Relaxed structures: PbSeO3

Sheets with different numbers of layers were taken from layered PbSeO3, stacked as in the bulk. Each sheet stands free in vacuum, and its atoms and in-plane lattice relaxed.

A sheet of PbSeO3 (P21/m), 1 layer, unstable to distortion according to a learned potential, relaxed in rVV10:
10
Lattice="6.8386 0 0 0 5.9704 0 0 0 16.4589" pbc="T T F"
O 6.768 1.493 6.878
Pb 4.258 1.493 7.029
O 2.102 0.189 7.855
O 2.102 2.796 7.855
Se 0.96 1.493 8.229
Se 5.878 4.478 8.23
O 4.737 3.174 8.604
O 4.737 5.782 8.604
Pb 2.58 4.478 9.429
O 0.07 4.478 9.581

A sheet of PbSeO3 (P21/m), 2 layers, relaxed in rVV10:
20
Lattice="6.8547 0 0 0 5.7909 0 0 0 20.6119" pbc="T T F"
O 6.802 1.448 6.676
Pb 4.229 1.448 6.953
O 2.121 0.132 7.728
O 2.121 2.763 7.728
Se 0.981 1.448 8.031
Se 5.925 4.343 8.304
O 4.81 3.018 8.649
O 4.81 5.669 8.649
Pb 2.611 4.343 9.517
O 0.018 4.343 9.73
O 1.721 1.448 10.882
Pb 5.982 1.448 11.095
O 3.784 0.122 11.963
O 3.784 2.773 11.963
Se 2.668 1.448 12.308
Se 0.758 4.343 12.581
O 6.472 3.028 12.884
O 6.472 5.659 12.884
Pb 4.364 4.343 13.659
O 1.792 4.343 13.936

A sheet of PbSeO3 (P21/m), 3 layers, relaxed in rVV10:
30
Lattice="6.8686 0 0 0 5.7162 0 0 0 24.7648" pbc="T T F"
O 6.798 1.429 6.605
Pb 4.205 1.429 6.912
O 2.11 0.113 7.665
O 2.11 2.745 7.665
Se 0.967 1.429 7.958
Se 5.931 4.287 8.333
O 4.81 2.961 8.647
O 4.81 5.613 8.647
Pb 2.611 4.287 9.512
O 6.843 4.287 9.785
O 1.753 1.429 10.729
Pb 5.968 1.429 11.011
O 3.805 0.092 11.864
O 3.805 2.766 11.864
Se 2.707 1.429 12.162
Se 0.777 4.287 12.602
O 6.548 2.95 12.901
O 6.548 5.624 12.901
Pb 4.385 4.287 13.754
O 1.731 4.287 14.036
O 3.51 1.429 14.979
Pb 0.873 1.429 15.253
O 5.543 0.103 16.117
O 5.543 2.755 16.117
Se 4.421 1.429 16.432
Se 2.517 4.287 16.807
O 1.374 2.971 17.099
O 1.374 5.603 17.099
Pb 6.148 4.287 17.852
O 3.555 4.287 18.16
